Relaxed structures: Ga4AlP4As

Films of Ga4AlP4As with (100) faces were cut to different thicknesses. Each has the bulk's composition, and bare surfaces. Indices refer to the conventional cell of the ordered crystal (Imm2). On the tetragonal axes of the simpler crystal in which Al and Ga aren't told apart, (100) is of the type {100}. The in-plane lattice was held at the bulk's, and all atoms relaxed.

The (100) surface of Ga4AlP4As (Imm2), 3.9 Å film, relaxed in PBEsol (VASP):
20
Lattice="27.4012 0 0 0 3.8818 0 0 0 14.9408" pbc="T T F"
As 6.864 0 5.866
P 18.293 0 6.143
P 1.845 0 6.544
P 23.214 0 6.466
P 12.519 0 6.582
Ga 7.858 1.941 6.899
Al 19.043 1.941 7.212
Ga 24.261 1.941 7.195
Ga 13.525 1.941 7.337
Ga 16.436 0 7.472
Ga 2.735 1.941 7.469
Ga 27.225 0 7.604
Al 5.342 0 7.728
Ga 10.561 0 7.746
Ga 21.559 0 8.042
P 15.545 1.941 8.396
P 26.219 1.941 8.359
P 9.513 1.941 8.475
P 4.592 1.941 8.797
As 20.564 1.941 9.075

The (100) surface of Ga4AlP4As (Imm2), 5.8 Å film, relaxed in PBEsol (VASP):
30
Lattice="27.4012 0 0 0 3.8818 0 0 0 16.8815" pbc="T T F"
As 6.825 0 6.204
P 1.36 0 6.308
P 12.321 0 6.308
P 17.724 0 6.301
P 23.35 0 6.306
Al 18.891 1.941 6.828
Ga 2.52 1.941 6.868
Ga 8.065 1.941 6.874
Ga 13.483 1.941 6.862
Ga 24.513 1.941 6.86
Ga 0.249 0 8.441
Al 5.682 0 8.441
Ga 11.211 0 8.441
Ga 16.623 0 8.441
Ga 22.254 0 8.441
P 4.281 1.941 8.441
P 9.821 1.941 8.441
P 15.232 1.941 8.441
As 20.746 1.941 8.441
P 26.261 1.941 8.441
Ga 2.52 1.941 10.013
Ga 8.065 1.941 10.008
Ga 13.483 1.941 10.02
Ga 24.513 1.941 10.021
Al 18.891 1.941 10.054
P 1.36 0 10.573
P 12.321 0 10.574
P 17.724 0 10.58
P 23.35 0 10.576
As 6.825 0 10.677

The (100) surface of Ga4AlP4As (Imm2), 7.8 Å film, relaxed in PBEsol (VASP):
40
Lattice="27.4012 0 0 0 3.8818 0 0 0 18.8223" pbc="T T F"
As 6.848 0 6.18
P 1.345 0 6.315
P 12.334 0 6.321
P 17.695 0 6.275
P 23.356 0 6.28
Al 18.815 1.941 6.9
Ga 24.459 1.941 6.948
Ga 2.452 1.941 6.979
Ga 8.012 1.941 6.99
Ga 13.446 1.941 6.976
Ga 0.134 0 8.343
Al 5.582 0 8.299
Ga 11.116 0 8.346
Ga 16.549 0 8.341
Ga 22.14 0 8.302
As 20.673 1.941 8.45
P 4.218 1.941 8.489
P 9.761 1.941 8.515
P 15.195 1.941 8.5
P 26.183 1.941 8.496
P 1.494 0 10.323
P 12.482 0 10.327
P 17.918 0 10.333
P 23.461 0 10.308
As 6.973 0 10.373
Ga 2.848 1.941 10.481
Ga 8.439 1.941 10.52
Ga 13.834 1.941 10.479
Al 19.283 1.941 10.523
Ga 24.816 1.941 10.476
Ga 16.152 0 11.843
Ga 21.712 0 11.833
Ga 27.147 0 11.847
Al 5.115 0 11.922
Ga 10.758 0 11.874
P 3.994 1.941 12.547
P 9.655 1.941 12.542
P 15.046 1.941 12.508
P 26.035 1.941 12.501
As 20.548 1.941 12.642
